Relaxed structures: WIr

Films of WIr with (110) faces were cut to different thicknesses. Each has the bulk's composition, and bare surfaces. The in-plane lattice was held at the bulk's, and all atoms relaxed.

WIr (Pmma), relaxed in r2SCAN+SOC:
{"group": "Pmma", "cell": {"a": 4.453, "b": 2.767, "c": 4.827}, "sites": [["Ir", "2f", 0.25, 0.5, 0.3227], ["W", "2e", 0.25, 0, 0.8274]]}

The (110) surface of WIr (Pmma), 3.5 Å film, relaxed in r2SCAN:
6
Lattice="5.2452 0 0 0 4.8261 0 0 0 15.342" pbc="T T F"
Ir 1.538 3.224 6.576
W 4.084 4.031 6.712
W 2.405 1.035 7.671
Ir 5.028 1.365 7.671
W 0.726 4.031 8.63
Ir 3.272 3.224 8.766

The (110) surface of WIr (Pmma), 3.5 Å film, relaxed in PBEsol:
6
Lattice="5.2268 0 0 0 4.8072 0 0 0 15.342" pbc="T T F"
Ir 1.554 3.212 6.582
W 4.097 4.009 6.711
W 2.397 1.024 7.671
Ir 5.01 1.379 7.671
W 0.696 4.009 8.631
Ir 3.24 3.212 8.76

The (110) surface of WIr (Pmma), 3.5 Å film, relaxed in r2SCAN+SOC:
6
Lattice="5.2433 0 0 0 4.827 0 0 0 15.342" pbc="T T F"
Ir 1.549 3.225 6.579
W 4.099 4.026 6.707
W 2.404 1.033 7.671
Ir 5.026 1.377 7.671
W 0.71 4.026 8.635
Ir 3.26 3.225 8.763

The (110) surface of WIr (Pmma), 5.9 Å film, relaxed in r2SCAN:
10
Lattice="5.2452 0 0 0 4.8261 0 0 0 17.6839" pbc="T T F"
Ir 1.616 3.257 6.608
W 4.21 4.044 6.658
Ir 4.876 1.485 7.465
W 2.179 0.907 7.742
Ir 3.134 3.217 8.842
W 0.512 3.961 8.842
W 4.09 0.907 9.942
Ir 1.392 1.485 10.219
W 2.059 4.044 11.026
Ir 4.653 3.257 11.076

The (110) surface of WIr (Pmma), 5.9 Å film, relaxed in PBEsol:
10
Lattice="5.2268 0 0 0 4.8072 0 0 0 17.6839" pbc="T T F"
Ir 1.617 3.247 6.615
W 4.211 4.024 6.659
Ir 4.871 1.485 7.491
W 2.201 0.894 7.736
Ir 3.123 3.215 8.842
W 0.51 3.942 8.842
W 4.046 0.894 9.948
Ir 1.376 1.485 10.192
W 2.035 4.024 11.025
Ir 4.63 3.247 11.069

The (110) surface of WIr (Pmma), 5.9 Å film, relaxed in r2SCAN+SOC:
10
Lattice="5.2433 0 0 0 4.827 0 0 0 17.6839" pbc="T T F"
Ir 1.61 3.258 6.608
W 4.217 4.038 6.655
Ir 4.872 1.484 7.468
W 2.179 0.908 7.735
Ir 3.133 3.221 8.842
W 0.512 3.968 8.842
W 4.087 0.908 9.949
Ir 1.394 1.484 10.216
W 2.049 4.038 11.029
Ir 4.657 3.258 11.076

The (110) surface of WIr (Pmma), 8.2 Å film, relaxed in r2SCAN:
14
Lattice="5.2452 0 0 0 4.8261 0 0 0 20.0259" pbc="T T F"
Ir 1.678 3.229 6.613
W 4.297 4.024 6.69
Ir 4.927 1.513 7.582
W 2.299 0.898 7.694
Ir 3.173 3.249 8.847
W 0.552 3.993 8.811
W 3.864 0.813 10.013
Ir 1.241 1.591 10.013
Ir 4.554 3.249 11.179
W 1.93 3.993 11.215
W 0.183 0.898 12.331
Ir 2.8 1.513 12.444
W 3.43 4.024 13.336
Ir 0.804 3.229 13.413

The (110) surface of WIr (Pmma), 8.2 Å film, relaxed in PBEsol:
14
Lattice="5.2268 0 0 0 4.8072 0 0 0 20.0259" pbc="T T F"
Ir 1.662 3.219 6.634
W 4.264 4.005 6.692
Ir 4.92 1.507 7.599
W 2.316 0.892 7.686
W 0.544 3.978 8.823
Ir 3.158 3.237 8.854
W 3.85 0.816 10.013
Ir 1.237 1.581 10.013
Ir 4.543 3.237 11.172
W 1.93 3.978 11.203
W 0.158 0.892 12.34
Ir 2.78 1.507 12.427
W 3.437 4.005 13.334
Ir 0.812 3.219 13.392

The (110) surface of WIr (Pmma), 8.2 Å film, relaxed in r2SCAN+SOC:
14
Lattice="5.2433 0 0 0 4.827 0 0 0 20.0259" pbc="T T F"
Ir 1.667 3.235 6.612
W 4.293 4.018 6.686
Ir 4.927 1.513 7.585
W 2.303 0.9 7.687
Ir 3.171 3.248 8.846
W 0.549 3.996 8.814
W 3.862 0.809 10.013
Ir 1.241 1.59 10.013
Ir 4.554 3.248 11.18
W 1.932 3.996 11.212
W 0.178 0.9 12.339
Ir 2.798 1.513 12.441
W 3.431 4.018 13.34
Ir 0.814 3.235 13.414

The (110) surface of WIr (Pmma), 10.5 Å film, relaxed in r2SCAN:
18
Lattice="5.2452 0 0 0 4.8261 0 0 0 22.3679" pbc="T T F"
Ir 1.674 3.242 6.609
W 4.294 4.015 6.697
Ir 4.936 1.511 7.586
W 2.311 0.895 7.681
Ir 3.172 3.252 8.847
W 0.555 3.988 8.839
W 3.866 0.819 9.982
Ir 1.255 1.578 10.005
Ir 4.593 3.255 11.184
W 1.97 4.011 11.184
W 0.075 0.819 12.386
Ir 2.686 1.578 12.363
Ir 0.768 3.252 13.521
W 3.385 3.988 13.529
W 1.629 0.895 14.687
Ir 4.25 1.511 14.782
W 4.892 4.015 15.671
Ir 2.267 3.242 15.759

The (110) surface of WIr (Pmma), 10.5 Å film, relaxed in PBEsol:
18
Lattice="5.2268 0 0 0 4.8072 0 0 0 22.3679" pbc="T T F"
Ir 1.66 3.23 6.632
W 4.266 3.995 6.702
Ir 4.925 1.507 7.611
W 2.325 0.886 7.677
W 0.544 3.973 8.848
Ir 3.156 3.241 8.858
W 3.85 0.82 9.99
Ir 1.251 1.572 10.006
Ir 4.577 3.242 11.184
W 1.963 3.995 11.184
W 0.077 0.82 12.378
Ir 2.676 1.572 12.362
Ir 0.771 3.241 13.51
W 3.383 3.973 13.52
W 1.602 0.886 14.691
Ir 4.229 1.507 14.756
Ir 2.267 3.23 15.736
W 4.888 3.995 15.666

The (110) surface of WIr (Pmma), 10.5 Å film, relaxed in r2SCAN+SOC:
18
Lattice="5.2433 0 0 0 4.827 0 0 0 22.3679" pbc="T T F"
Ir 1.663 3.248 6.609
W 4.291 4.012 6.691
Ir 4.927 1.509 7.585
W 2.3 0.9 7.671
Ir 3.169 3.252 8.847
W 0.548 3.992 8.839
W 3.867 0.817 9.987
Ir 1.255 1.576 10.003
Ir 4.591 3.254 11.184
W 1.97 4.01 11.184
W 0.072 0.817 12.381
Ir 2.684 1.576 12.364
Ir 0.77 3.252 13.521
W 3.391 3.992 13.529
W 1.64 0.9 14.697
Ir 4.256 1.509 14.783
W 4.892 4.012 15.677
Ir 2.277 3.248 15.758
